Relaxed structures: C4Cl3CoO4Si

Hydrostatic pressure was applied to C4Cl3CoO4Si. The atoms and the lattice relaxed at each pressure.

C4Cl3CoO4Si (R3), at 1.5 GPa, relaxed in HSE06+D3 (VASP):
{"group": "R3", "cell": {"a": 9.591, "c": 8.632}, "sites": [["C", "3a", 0, 0, 0.5324], ["C", "9b", 0.1788, 0.4643, 0.4241], ["Cl", "9b", 0.0185, 0.813, 0.091], ["Co", "3a", 0, 0, 0.7386], ["O", "3a", 0, 0, 0.4011], ["O", "9b", 0.0006, 0.4136, 0.1014], ["Si", "3a", 0, 0, 0.9995]]}

C4Cl3CoO4Si (R3), at 1.5 GPa, relaxed in rVV10 (our DFT code):
{"group": "R3", "cell": {"a": 9.465, "c": 8.559}, "sites": [["C", "3a", 0, 0, 0.5254], ["C", "9b", 0.1731, 0.4592, 0.4229], ["Cl", "9b", 0.0137, 0.8043, 0.0968], ["Co", "3a", 0, 0, 0.7366], ["O", "3a", 0, 0, 0.3919], ["O", "9b", 0.0079, 0.4122, 0.1012], ["Si", "3a", 0, 0, 0.0046]]}

C4Cl3CoO4Si (R3), at 1.5 GPa, relaxed in r2SCAN+D3(BJ) (our DFT code):
{"group": "R3", "cell": {"a": 9.449, "c": 8.516}, "sites": [["C", "3a", 0, 0, 0.5274], ["C", "9b", 0.1762, 0.462, 0.4237], ["Cl", "9b", 0.0149, 0.8071, 0.0931], ["Co", "3a", 0, 0, 0.7363], ["O", "3a", 0, 0, 0.3945], ["O", "9b", 0.0042, 0.4129, 0.1036], ["Si", "3a", 0, 0, 0.0017]]}

C4Cl3CoO4Si (R3), at 3 GPa, relaxed in HSE06+D3 (VASP):
{"group": "R3", "cell": {"a": 9.362, "c": 8.445}, "sites": [["C", "3a", 0, 0, 0.5273], ["C", "9b", 0.1747, 0.4605, 0.4236], ["Cl", "9b", 0.0151, 0.8064, 0.0949], ["Co", "3a", 0, 0, 0.7372], ["O", "3a", 0, 0, 0.3931], ["O", "9b", 0.007, 0.4129, 0.1018], ["Si", "3a", 0, 0, 0.0025]]}

C4Cl3CoO4Si (R3), at 3 GPa, relaxed in rVV10 (our DFT code):
{"group": "R3", "cell": {"a": 9.283, "c": 8.411}, "sites": [["C", "3a", 0, 0, 0.5216], ["C", "9b", 0.17, 0.4563, 0.4226], ["Cl", "9b", 0.0118, 0.7993, 0.0996], ["Co", "3a", 0, 0, 0.7355], ["O", "3a", 0, 0, 0.3859], ["O", "9b", 0.013, 0.4114, 0.1016], ["Si", "3a", 0, 0, 0.0068]]}

C4Cl3CoO4Si (R3), at 3 GPa, relaxed in r2SCAN+D3(BJ) (our DFT code):
{"group": "R3", "cell": {"a": 9.256, "c": 8.362}, "sites": [["C", "3a", 0, 0, 0.5234], ["C", "9b", 0.1728, 0.4588, 0.4233], ["Cl", "9b", 0.0127, 0.8018, 0.0964], ["Co", "3a", 0, 0, 0.7353], ["O", "3a", 0, 0, 0.3881], ["O", "9b", 0.0098, 0.4124, 0.1037], ["Si", "3a", 0, 0, 0.0042]]}

C4Cl3CoO4Si (R3), at 4.5 GPa, relaxed in HSE06+D3 (VASP):
{"group": "R3", "cell": {"a": 9.203, "c": 8.315}, "sites": [["C", "3a", 0, 0, 0.5237], ["C", "9b", 0.172, 0.458, 0.4233], ["Cl", "9b", 0.0128, 0.8017, 0.0973], ["Co", "3a", 0, 0, 0.7362], ["O", "3a", 0, 0, 0.3876], ["O", "9b", 0.0115, 0.4124, 0.1024], ["Si", "3a", 0, 0, 0.0044]]}

C4Cl3CoO4Si (R3), at 4.5 GPa, relaxed in rVV10 (our DFT code):
{"group": "R3", "cell": {"a": 9.151, "c": 8.301}, "sites": [["C", "3a", 0, 0, 0.519], ["C", "9b", 0.1678, 0.4542, 0.4225], ["Cl", "9b", 0.0102, 0.7956, 0.1015], ["Co", "3a", 0, 0, 0.7349], ["O", "3a", 0, 0, 0.3815], ["O", "9b", 0.0167, 0.4108, 0.1018], ["Si", "3a", 0, 0, 0.0084]]}

C4Cl3CoO4Si (R3), at 4.5 GPa, relaxed in r2SCAN+D3(BJ) (our DFT code):
{"group": "R3", "cell": {"a": 9.118, "c": 8.249}, "sites": [["C", "3a", 0, 0, 0.5205], ["C", "9b", 0.1705, 0.4566, 0.4231], ["Cl", "9b", 0.0113, 0.798, 0.0985], ["Co", "3a", 0, 0, 0.7346], ["O", "3a", 0, 0, 0.3834], ["O", "9b", 0.0137, 0.4119, 0.1039], ["Si", "3a", 0, 0, 0.006]]}
